Crystal record: Cs3RbCd2Pb2 (Pm)

Cs3RbCd2Pb2 was built from Cs2CdPb (Cmcm) by replacing 25% of the Cs by Rb in an ordered pattern.

Structure relaxed by HSE06 in the program VASP. Also run on that structure: G0W0@r2SCAN (VASP). Relaxed separately: r2SCAN (VASP).

Computing times, on virtual CPUs of a shared Intel Xeon server
Method | k-points | One run
HSE06 (VASP) | 3×3×3 | 5.7 min on 16 CPUs
r2SCAN (VASP) | 4×4×4 | 3.5 min on 4 CPUs
HSE12s (VASP) | 2×2×2 | 1.9 min on 12 CPUs
G0W0@r2SCAN (VASP) | 2×2×2 | 58 min on 16 CPUs
One run is the wall time to compute the 8-atom cell from scratch, at fixed geometry with those k-points, plus any analysis of its bands, orbitals and charges, which differs between methods. Semilocal runs correct the energies, forces and stresses of HSE06 (VASP) for a coarse k-mesh, and a single run's time leaves them out.

The G0W0@r2SCAN gap is rough, as its basis and k-mesh aren't fully converged. Spin-orbit coupling is left out of the properties listed below, though the crystal holds Pb. The HSE06 k-mesh is coarse, which can put its gap about 0.05 eV off. A review of the runs doubts the band gap from LDA (SIESTA), as the result may owe much to the strain of another method's geometry.

data_Cs3RbCd2Pb2
_symmetry_space_group_name_H-M 'Pm'
_symmetry_Int_Tables_number 6
_cell_length_a 7.413
_cell_length_b 7.08
_cell_length_c 7.634
_cell_angle_alpha 90
_cell_angle_beta 107.05
_cell_angle_gamma 90
loop_
_atom_site_label
_atom_site_fract_x
_atom_site_fract_y
_atom_site_fract_z
Cd1 0.9979 0.2508 0.0037
Rb1 0.1843 0 0.5133
Cs1 0.8155 0.5 0.487
Cs2 0.4687 0.5 0.8178
Cs3 0.5262 0 0.1774
Pb1 0.7605 0 0.7407
Pb2 0.249 0.5 0.2563

Property | Method and value
Band gap (eV) | HSE06 gives 0.52, G0W0@r2SCAN gives 0.82, r2SCAN gives 0.46
Formation energy (eV/atom) | HSE06 gives −0.203, r2SCAN gives −0.285
Volume per atom (Å³) | HSE06 gives 47.88, r2SCAN gives 46.75
Harmonic-mean electron mass (m_e) | r2SCAN gives 0.526

In HSE06 the gap is nearly direct. Local-orbital LDA in the program SIESTA disagrees on the band gap, giving 0.06 eV. EV93 in the program VASP disagrees on the harmonic-mean electron mass, giving 0.340 m_e.

At 0 K, the machine-learned potential PET-OMat-S finds no imaginary vibration in a supercell of 64 atoms.